Trigonal LaFBrI from first principles

The starting structure is a calculated one from the Alexandria database (agm005189444).

How was it computed?
HSE06+D3: hybrid DFT (VASP), gave the structure
r2SCAN+D3(BJ): meta-GGA DFT (our DFT code), relaxed for itself
RPA@r2SCAN: random-phase approximation (VASP), at the HSE06+D3 geometry

Computing times, on virtual CPUs of a shared Intel Xeon server
Method | k-points | One run
HSE06+D3 (VASP) | 3×3×3 | not given
r2SCAN+D3(BJ) (our DFT code) | 7×7×7 | 67 s on 1 CPU
LAK (VASP) | 7×7×7 | not given
DD-PBE0 (VASP) | 4×4×4 | not given
RPA@r2SCAN (VASP) | n/a | not given
HSE06+BSE (VASP) | 6×6×6 | not given
One run is the wall time to compute the 4-atom cell from scratch, at fixed geometry with those k-points, plus any analysis of its bands, orbitals and charges, which differs between methods. One run of DD-PBE0 (VASP) leaves out the run for its permittivity. Semilocal runs correct the energies, forces and stresses of HSE06+D3 (VASP) for a coarse k-mesh, and a single run's time leaves them out. The time of a method with +BSE in its name includes its semilocal bands and screening, but not the run whose gap it borrows. The RPA's time for a cell covers about twenty starts of its program, on the primitive cell and several k-meshes, which count as one run.

Spin-orbit coupling is left out of the properties listed below, though the crystal holds I. The formation energy's elemental references include the Br2 molecule and the I2 molecule. The RPA's numerical error is about 5 meV per atom in a crystal with a clear gap and 15 in one without, or at times three times that, so it doesn't resolve smaller differences. HSE06+D3 (VASP): In tests on layered crystals, this functional mostly had a layer's own lattice within 1%, but put the layers 2 to 3% too far apart. The HSE06+D3 k-mesh is coarse, which can put its gap about 0.1 eV off.

Where are the atoms?
The crystal is trigonal (R3m). Its primitive cell in JSON:
{"lattice_angstrom": [[2.1237, 3.6784, 0.0], [-2.1237, 3.6784, 0.0], [0.0, -2.4523, 7.629]], "species": ["F", "Br", "I", "La"], "fractional": [[0.3338, 0.3338, 0.0014], [0.7509, 0.7509, 0.2527], [0.569, 0.569, 0.7069], [0.0002, 0.0002, 0.0005]]}

What is known of its stability?
At 0 K, HSE06+D3 finds no imaginary vibration at the zone centre.

What does the calculation predict?
Property | Method and value
Band gap (eV) | HSE06+D3 gives 4.09, r2SCAN+D3(BJ) gives 3.29
Formation energy (eV/atom) | r2SCAN+D3(BJ) gives −3.056, RPA@r2SCAN gives −2.885
Volume per atom (Å³) | HSE06+D3 gives 29.80, r2SCAN+D3(BJ) gives 29.20
Highest TO phonon at Γ (cm⁻¹) | HSE06+D3 gives 280, r2SCAN+D3(BJ) gives 287

In HSE06+D3 the gap is nearly direct; the valence edge is mainly I p.